Relaxed structures: TaNbO5

One point defect at a time was put into TaNbO5: Ta vacancy; Nb-on-Ta antisite. The perfect cell has 28 atoms. Its lattice was held, and the atoms relaxed.

A neutral Nb-on-Ta antisite in TaNbO5 (Pmm2), 28-atom cell, relaxed in PBE (VASP):
28
Lattice="-3.8561 0 -3.9516 3.8561 0 -3.9516 0 -13.0654 0" pbc="T T T"
O 0 -0.002 -7.85
Nb 0 -11.179 -7.695
Ta 0 -1.925 -7.726
O 0 -11.119 -5.881
O 0 -1.942 -5.871
Nb -1.936 -8.443 -4.179
Nb 1.936 -8.443 -4.179
Nb -1.924 -4.637 -4.175
Nb 1.924 -4.637 -4.175
O 0 -8.958 -3.97
O -1.919 -6.534 -3.982
O 1.919 -6.534 -3.982
O 0 -4.118 -3.959
O 0 -13.055 -3.911
O -1.931 -10.649 -3.931
O 1.931 -10.649 -3.931
O -1.926 -2.414 -3.93
O 1.926 -2.414 -3.93
Ta 0 -1.901 -3.775
Ta 0 -11.142 -3.741
O -1.921 -8.461 -2.019
O 1.921 -8.461 -2.019
O -1.933 -4.605 -2.016
O 1.933 -4.605 -2.016
O 0 -11.118 -1.909
O 0 -1.931 -1.918
O 0 -8.924 -0.006
O 0 -4.117 -0.016
